Crystal record: Sn2FeNbO6 (P4/mmm)

This crystal was built from Ba2FeNbO6 (Cm; itself made from BaTiO3 by substitution) by replacing Ba by Sn.

Method
The geometry is from PBEsol (VASP, 520 eV cutoff) under symmetry constraints. Single-point runs followed with r2SCAN (GPAW) and the hybrid HSE06 (VASP). Values from the machine-learned potential MACE-MPA-0 follow a separate relaxation.

Computing times, on virtual CPUs of a shared server
Method | k-points | One run
PBEsol (VASP) | 9×9×5 | not given
r2SCAN (GPAW) | 9×9×5 | 16 min on 8 CPUs
HSE06 (VASP) | 5×5×3 | not given
MACE-MPA-0 | n/a | under 1 s on 1 CPU
One run is the wall time to compute the 10-atom cell from scratch, at fixed geometry with those k-points, plus any analysis of its bands, orbitals and charges, which differs between methods.

A machine-learned potential finds that this structure, once disturbed, distorts and gains at least 85 meV per atom. The density of states is a broadened average over interpolated bands, and can be 20% or more from the value at the Fermi level itself. PBEsol often misses the gap of magnetic compounds like this one. The spins were started parallel, and another order may lie lower.

Structure
data_Sn2FeNbO6
_symmetry_space_group_name_H-M 'P4/mmm'
_symmetry_Int_Tables_number 123
_cell_length_a 3.934
_cell_length_b 3.934
_cell_length_c 7.828
_cell_angle_alpha 90
_cell_angle_beta 90
_cell_angle_gamma 90
loop_
_atom_site_label
_atom_site_fract_x
_atom_site_fract_y
_atom_site_fract_z
O1 0 0.5 0
O2 0.5 0.5 0.2472
O3 0 0.5 0.5
Fe1 0.5 0.5 0
Nb1 0.5 0.5 0.5
Sn1 0 0 0.2127

Properties
Property | Method and value
Formation energy (eV/atom) | PBEsol gives −1.709
Spin moment per atom (μB) | PBEsol gives 0.31, r2SCAN gives 0.48, HSE06 gives 0.50
Volume per atom (Å³) | PBEsol gives 12.12, MACE-MPA-0 gives 13.20
Density of states at E_F (states/eV per atom) | PBEsol gives 0.34, r2SCAN gives 0.11

It has no band gap in PBEsol, and the states at the Fermi level are mainly Fe d.

Stability
At 0 K, MACE-MPA-0 finds it unstable, with imaginary vibration at the zone centre (down to 198i cm⁻¹).